Relaxed structures: YLuO3

Films of YLuO3 were cut with (0001) or (10-11) faces. Each has the bulk's composition, and bare surfaces. Indices refer to the conventional cell of the ordered crystal (R-3). On the hexagonal axes of the simpler crystal in which Y and Lu aren't told apart, (0001) is of the type {0001}. The in-plane lattice was held at the bulk's, and all atoms relaxed.

YLuO3 (R-3), relaxed in r2SCAN+SOC:
{"group": "R-3", "cell": {"a": 5.703, "c": 14.965}, "sites": [["Lu", "6c", 0, 0, 0.1439], ["O", "18f", 0.007, 0.2971, 0.7509], ["Y", "6c", 0, 0, 0.3596]]}

The (0001) surface of YLuO3 (R-3), 9.9 Å film, relaxed in r2SCAN+SOC:
20
Lattice="5.7041 0 0 -2.8521 4.9399 0 0 0 22.1202" pbc="T T F"
Y 0 3.293 6.816
O 1.924 0.128 7.33
O 4.631 1.602 7.33
O 2.001 3.21 7.33
Lu 0 0 8.27
Lu 2.852 1.647 8.711
O 3.991 0.023 9.765
O 0.877 1.472 9.765
O 3.689 3.445 9.765
Y 0 3.293 10.697
Y 0 0 11.424
O -0.877 1.821 12.355
O 1.713 3.27 12.355
O -0.836 4.788 12.355
Lu 2.852 1.647 13.409
Lu 0 3.293 13.85
O 3.703 0.083 14.79
O 1.073 1.691 14.79
O 3.78 3.165 14.79
Y 0 0 15.304

The (10-11) surface of YLuO3 (R-3), 9.3 Å film, relaxed in HSE06:
20
Lattice="5.7057 0 0 -2.8529 5.2626 0 0 0 21.917" pbc="T T F"
O 1.931 2.274 6.631
Y 0.049 1.502 7.042
O 1.444 5.173 7.595
Lu 2.749 3.539 8.026
O -0.827 2.925 8.353
O 0.949 0.4 8.735
Lu 0.047 4.862 9.207
O 1.674 3.276 9.822
Y -0.01 1.746 10.282
O 3.687 0.955 10.771
O -0.835 3.725 11.146
Y 2.863 2.933 11.635
O 1.179 1.404 12.095
Lu -0.047 5.081 12.71
O 1.904 4.279 13.182
O 3.679 1.755 13.564
Lu 0.104 1.141 13.891
O -1.444 4.769 14.322
Y 2.804 3.178 14.875
O 0.922 2.406 15.286

The (10-11) surface of YLuO3 (R-3), 9.3 Å film, relaxed in PBEsol:
20
Lattice="5.6809 0 0 -2.8404 5.2172 0 0 0 21.917" pbc="T T F"
O 1.949 2.258 6.656
Y 0.054 1.5 7.044
O 1.44 5.132 7.62
Lu 2.749 3.512 8.06
O -0.811 2.905 8.37
O 0.953 0.396 8.727
Lu 0.052 4.828 9.216
O 1.668 3.25 9.832
Y -0.012 1.722 10.275
O 3.667 0.942 10.785
O -0.827 3.698 11.132
Y 2.852 2.918 11.642
O 1.173 1.39 12.085
Lu -0.052 5.029 12.701
O 1.887 4.243 13.19
O 3.652 1.734 13.547
Lu 0.092 1.127 13.857
O -1.44 4.725 14.297
Y 2.787 3.14 14.873
O 0.892 2.381 15.261

The (10-11) surface of YLuO3 (R-3), 9.3 Å film, relaxed in r2SCAN:
20
Lattice="5.7052 0 0 -2.8526 5.2548 0 0 0 21.917" pbc="T T F"
O 1.953 2.29 6.638
Y 0.055 1.513 7.026
O 1.445 5.175 7.609
Lu 2.761 3.547 8.042
O -0.819 2.928 8.355
O 0.961 0.398 8.721
Lu 0.052 4.858 9.21
O 1.679 3.275 9.822
Y -0.011 1.736 10.272
O 3.683 0.947 10.777
O -0.831 3.726 11.14
Y 2.863 2.937 11.645
O 1.174 1.398 12.095
Lu -0.052 5.069 12.707
O 1.891 4.275 13.196
O 3.672 1.745 13.562
Lu 0.092 1.126 13.875
O -1.445 4.753 14.308
Y 2.798 3.16 14.891
O 0.9 2.383 15.279

The (10-11) surface of YLuO3 (R-3), 9.3 Å film, relaxed in r2SCAN+SOC:
20
Lattice="5.7041 0 0 -2.8521 5.2525 0 0 0 21.917" pbc="T T F"
O 1.954 2.293 6.64
Y 0.056 1.514 7.026
O 1.445 5.174 7.612
Lu 2.761 3.547 8.044
O -0.819 2.928 8.356
O 0.963 0.398 8.721
Lu 0.052 4.857 9.21
O 1.679 3.274 9.822
Y -0.011 1.735 10.272
O 3.682 0.946 10.777
O -0.83 3.724 11.14
Y 2.863 2.935 11.645
O 1.173 1.397 12.095
Lu -0.052 5.066 12.707
O 1.889 4.273 13.196
O 3.671 1.743 13.561
Lu 0.091 1.123 13.873
O -1.445 4.749 14.305
Y 2.796 3.157 14.891
O 0.898 2.378 15.277
